Relaxed structures: AuSn4

In AuSn4, every Sn atom was replaced by Ag, In or Sb. Each began in the structure of AuSn4, and the atoms and the lattice relaxed within its symmetry.

AuAg4 (Ccce), unstable to distortion according to a learned potential, relaxed in PBEsol (VASP):
{"group": "Ccce", "origin": 2, "cell": {"a": 5.451, "b": 12.805, "c": 5.343}, "sites": [["Ag", "16i", 0.1702, 0.0993, 0.0585], ["Au", "4b", 0, 0.25, 0.75]]}

AuSb4 (Ccce), unstable to distortion according to a learned potential, relaxed in r2SCAN (VASP):
{"group": "Ccce", "origin": 2, "cell": {"a": 6.404, "b": 12.911, "c": 6.672}, "sites": [["Au", "4b", 0, 0.25, 0.75], ["Sb", "16i", 0.196, 0.1108, 0.1242]]}

AuSb4 (Ccce), unstable to distortion according to a learned potential, relaxed in PBEsol (VASP):
{"group": "Ccce", "origin": 2, "cell": {"a": 6.33, "b": 12.652, "c": 6.512}, "sites": [["Au", "4b", 0, 0.25, 0.75], ["Sb", "16i", 0.1852, 0.1135, 0.1002]]}

AuAg4 (Ccce), held on the lattice of AuSn4, relaxed in r2SCAN (VASP) (doubtful: a control may not isolate what it is meant to, or may not be quite as described):
{"group": "Ccce", "origin": 2, "cell": {"a": 6.589, "b": 11.921, "c": 6.489}, "sites": [["Ag", "16i", 0.2499, 0.1188, 0.4999], ["Au", "4b", 0, 0.25, 0.75]]}

AuAg4 (Ccce), held on the lattice of AuSn4, relaxed in PBEsol (VASP) (doubtful: a control may not isolate what it is meant to, or may not be quite as described):
{"group": "Ccce", "origin": 2, "cell": {"a": 6.557, "b": 11.75, "c": 6.447}, "sites": [["Ag", "16i", 0.2497, 0.1199, 0.4997], ["Au", "4b", 0, 0.25, 0.75]]}
